Ti3TaCo4Cu4 (Pmm2)

This crystal was derived from Ti3TaCo4Al4 (Pmm2; itself made from TiAl2 by substitution) by replacing Al by Cu.

We optimised the atoms and lattice with plane-wave PBEsol in our DFT code, keeping the symmetry. We then ran the hybrid HISS (our DFT code) and r2SCAN (VASP) on the result. For comparison we relaxed it with the machine-learned potential MACE-MPA-0.

Computing times, on virtual CPUs of a shared AMD EPYC server
Method | k-points | One run
PBEsol (our DFT code) | 9×9×3 | 1.8 min on 1 CPU
r2SCAN (VASP) | 9×9×3 | not given
HISS (our DFT code) | 9×9×3 | 3.1 min on 8 CPUs
MACE-MPA-0 | n/a | under 1 s on 1 CPU
One run is the wall time to compute the 12-atom cell from scratch, at fixed geometry with those k-points, plus any analysis of its bands, orbitals and charges, which differs between methods.

The properties listed below are for a state with no moment on Co. HISS tends to make a metal's bands too wide and its moments too large, so a GGA is often nearer to measurement. HISS is a doubly range-separated hybrid on PBE, with exact exchange only at middle range. The density of states is a broadened average over interpolated bands, and can be 20% or more from the value at the Fermi level itself.

The crystal is orthorhombic (Pmm2). Its primitive cell in POSCAR format:
Ti3TaCo4Cu4
1.0
-3.7565 0 0
0 -3.5137 0
0 0 11.2512
Cu Ti Co Ta
4 3 4 1
Direct
0 0.5 0.0066
0.5 0.5 0.8294
0 0 0.4986
0 0.5 0.3368
0.5 0 0.3446
0.5 0 0.6511
0 0 0.1608
0.5 0 0.9955
0.5 0.5 0.1713
0.5 0.5 0.5
0 0.5 0.6671
0 0 0.8382

At 0 K, MACE-MPA-0 finds it unstable, with imaginary vibration in a supercell of 48 atoms (down to 29i cm⁻¹).

Property | Method and value
Formation energy (eV/atom) | PBEsol gives −0.091, MACE-MPA-0 gives −0.096
Volume per atom (Å³) | PBEsol gives 12.38, MACE-MPA-0 gives 12.83
Bulk modulus (GPa) | MACE-MPA-0 gives 165
Density of states within 0.4 eV of E_F (states/eV per atom) | PBEsol gives 0.97, HISS gives 0.53, r2SCAN gives 0.89

It has no band gap in PBEsol, and the states at the Fermi level are mainly Ti d and Co d. It has none in HISS either. The hybrid HSE06 in our DFT code has no result, as it relaxes the parent to another structure.